Relaxed structures: ScAgCuAl

One point defect at a time was put into ScAgCuAl: Al vacancy; Ag-on-Al antisite. The perfect cell has 32 atoms. Its lattice was held, and the atoms relaxed.

A neutral Al vacancy in ScAgCuAl (F-43m), 32-atom cell, relaxed in r2SCAN (VASP):
{"group": "F-43m", "cell": {"a": 12.759}, "sites": [["Ag", "16e", 0.1256, 0.1256, 0.8744], ["Ag", "16e", 0.1261, 0.1261, 0.3739], ["Al", "4c", 0.25, 0.25, 0.25], ["Al", "24f", 0, 0, 0.25], ["Cu", "16e", 0.1216, 0.1216, 0.6216], ["Cu", "16e", 0.1265, 0.1265, 0.1265], ["Sc", "4a", 0, 0, 0], ["Sc", "4b", 0, 0, 0.5], ["Sc", "24g", 0.0011, 0.25, 0.75]]}

A neutral Al vacancy in ScAgCuAl (F-43m), 32-atom cell, relaxed in PBEsol (Quantum ESPRESSO):
{"group": "F-43m", "cell": {"a": 12.659}, "sites": [["Ag", "16e", 0.1261, 0.1261, 0.3739], ["Ag", "16e", 0.1261, 0.1261, 0.8739], ["Al", "4c", 0.25, 0.25, 0.25], ["Al", "24f", 0, 0, 0.2499], ["Cu", "16e", 0.1221, 0.1221, 0.6221], ["Cu", "16e", 0.1266, 0.1266, 0.1266], ["Sc", "4a", 0, 0, 0], ["Sc", "4b", 0, 0, 0.5], ["Sc", "24g", 0.0011, 0.25, 0.75]]}

A neutral Ag-on-Al antisite in ScAgCuAl (F-43m), 32-atom cell, relaxed in r2SCAN (VASP):
{"group": "F-43m", "cell": {"a": 12.759}, "sites": [["Ag", "4d", 0.25, 0.25, 0.75], ["Ag", "16e", 0.1221, 0.1221, 0.8779], ["Ag", "16e", 0.1257, 0.1257, 0.3743], ["Al", "4c", 0.25, 0.25, 0.25], ["Al", "24f", 0, 0, 0.2507], ["Cu", "16e", 0.1219, 0.1219, 0.6219], ["Cu", "16e", 0.1254, 0.1254, 0.1254], ["Sc", "4a", 0, 0, 0], ["Sc", "4b", 0, 0, 0.5], ["Sc", "24g", 0.0019, 0.25, 0.75]]}

A neutral Ag-on-Al antisite in ScAgCuAl (F-43m), 32-atom cell, relaxed in PBEsol (Quantum ESPRESSO):
{"group": "F-43m", "cell": {"a": 12.659}, "sites": [["Ag", "4d", 0.25, 0.25, 0.75], ["Ag", "16e", 0.1221, 0.1221, 0.8779], ["Ag", "16e", 0.1257, 0.1257, 0.3743], ["Al", "4c", 0.25, 0.25, 0.25], ["Al", "24f", 0, 0, 0.2507], ["Cu", "16e", 0.1223, 0.1223, 0.6223], ["Cu", "16e", 0.1255, 0.1255, 0.1255], ["Sc", "4a", 0, 0, 0], ["Sc", "4b", 0, 0, 0.5], ["Sc", "24g", 0.0024, 0.25, 0.75]]}
